Relaxed structures: BiS2

In BiS2, one S atom in 24 (site 4 of 4) was replaced by Te or I. All runs used one cell of 36 atoms, in which the atoms and the lattice relaxed.

Te substituting for S (site 4 of 4) in BiS2 (C2/m), 1 in 24, relaxed in r2SCAN+D3(BJ):
36
Lattice="7.9655 6.0598 0.072 -7.9655 6.0598 -0.072 0.9883 -6.0598 9.136" pbc="T T T"
S -0.958 2.02 0.457
S -0.958 10.099 0.457
Te -0.985 6.06 0.636
Bi -5.502 6.06 0.849
Bi 2.507 4.048 0.939
Bi 2.507 8.072 0.939
S -3.665 4.031 1.355
S -3.665 8.089 1.355
S 4.356 6.06 1.493
S -7.006 4.041 3.124
S 0.959 2.019 3.196
S 0.977 6.06 3.269
Bi -0.99 0 3.537
Bi -0.976 4.039 3.573
Bi -0.976 8.081 3.573
S -4.455 2.004 4.225
S 3.522 0 4.255
S 3.511 4.056 4.297
S -2.502 2.01 4.881
S -2.501 6.06 4.877
S 5.463 4.05 4.953
Bi 2.008 -2.009 5.598
Bi 2.008 2.009 5.598
Bi 2.019 6.06 5.661
S 0.047 0 5.938
S 8.024 2.034 6.044
S 0.059 4.026 5.972
S -3.398 0 7.615
S 4.584 -1.98 7.704
S 4.584 1.98 7.704
Bi -1.594 -2.072 8.083
Bi -1.594 2.072 8.083
Bi 6.491 0 8.282
S 2.098 0 8.582
S 1.896 -4.025 8.674
S 1.896 4.025 8.674

Te substituting for S (site 4 of 4) in BiS2 (C2/m), 1 in 24, relaxed in rVV10:
36
Lattice="8.0987 6.1617 0.0545 -8.0987 6.1617 -0.0545 0.9843 -6.1617 9.1947" pbc="T T T"
S -0.973 2.058 0.46
S -0.973 10.265 0.46
Te -1.012 6.162 0.625
Bi -5.58 6.162 0.9
Bi 2.562 4.113 0.975
Bi 2.562 8.21 0.975
S -3.703 4.101 1.395
S -3.703 8.222 1.395
S 4.45 6.162 1.525
S -7.13 4.108 3.144
S 0.969 2.054 3.199
S 0.989 6.162 3.268
Bi -1.017 0 3.525
Bi -1.01 4.105 3.572
Bi -1.01 8.219 3.572
S 3.564 0 4.284
S -4.547 2.042 4.267
S 3.552 4.119 4.322
S -2.558 2.043 4.902
S -2.557 6.162 4.906
S 5.541 4.119 4.956
Bi 2.03 -2.041 5.664
Bi 2.03 2.041 5.664
Bi 2.043 6.162 5.718
S 0.025 0 5.992
S 0.042 4.095 6.029
S 8.14 2.067 6.084
S 4.624 -2.008 7.726
S -3.491 0 7.652
S 4.624 2.008 7.726
Bi -1.65 -2.111 8.101
Bi -1.65 2.111 8.101
Bi 6.577 0 8.303
S 2.126 0 8.641
S 1.913 -4.091 8.738
S 1.913 4.091 8.738

I substituting for S (site 4 of 4) in BiS2 (C2/m), 1 in 24, spin-polarized, relaxed in r2SCAN+D3(BJ):
36
Lattice="7.9991 6.0579 0.0837 -7.9991 6.0579 -0.0837 1.0051 -6.0579 9.1803" pbc="T T T"
S -0.962 2 0.464
S -0.962 10.116 0.464
Bi 2.459 4.094 0.848
I -1.034 6.058 0.773
Bi 2.459 8.022 0.848
Bi -5.507 6.058 0.88
S -3.74 3.953 1.341
S -3.74 8.163 1.341
S 4.339 6.058 1.473
S -7.029 4.034 3.136
S 0.97 2.024 3.22
S 0.989 6.058 3.326
Bi -0.962 0 3.554
Bi -0.974 4.033 3.665
Bi -0.974 8.083 3.665
S 3.561 0 4.274
S -4.457 1.988 4.258
S 3.542 4.07 4.342
S -2.507 1.981 4.924
S -2.514 6.058 4.935
S 5.493 4.077 5.007
Bi 2.018 -1.98 5.632
Bi 2.018 1.98 5.632
Bi 2.07 6.058 5.693
S 0.054 0 5.956
S 0.07 4.005 6.032
S 8.069 2.053 6.116
S 4.655 -2.029 7.704
S -3.409 0 7.674
S 4.655 2.029 7.704
Bi -1.651 -2.103 8.119
Bi -1.651 2.103 8.119
S 2.349 0 8.322
Bi 6.586 0 8.37
S 1.906 -4.065 8.717
S 1.905 4.065 8.717

I substituting for S (site 4 of 4) in BiS2 (C2/m), 1 in 24, spin-polarized, relaxed in rVV10:
36
Lattice="8.1423 6.1567 0.0581 -8.1423 6.1567 -0.0581 0.9935 -6.1567 9.205" pbc="T T T"
S -0.973 2.048 0.468
S -0.973 10.265 0.468
I -1.073 6.157 0.748
Bi 2.53 4.156 0.899
Bi -5.587 6.157 0.94
Bi 2.53 8.158 0.899
S -3.776 4.025 1.385
S -3.776 8.288 1.385
S 4.453 6.157 1.513
S 0.973 2.055 3.212
S -7.169 4.102 3.153
S 0.998 6.157 3.293
Bi -0.994 0 3.527
Bi -1.017 4.095 3.639
Bi -1.017 8.218 3.639
S 3.594 0 4.286
S -4.567 2.036 4.283
S 3.575 4.121 4.341
S -2.576 2.018 4.92
S -2.58 6.157 4.941
S 5.566 4.139 4.978
Bi 2.033 -2.01 5.689
Bi 2.033 2.01 5.689
Bi 2.091 6.157 5.718
S 0.018 0 6
S 8.188 2.08 6.122
S 0.046 4.076 6.064
S 4.696 -2.046 7.698
S -3.52 0 7.679
S 4.696 2.046 7.698
Bi -1.721 -2.139 8.099
Bi -1.721 2.139 8.099
S 2.385 0 8.355
Bi 6.676 0 8.358
S 1.921 -4.12 8.751
S 1.921 4.12 8.751
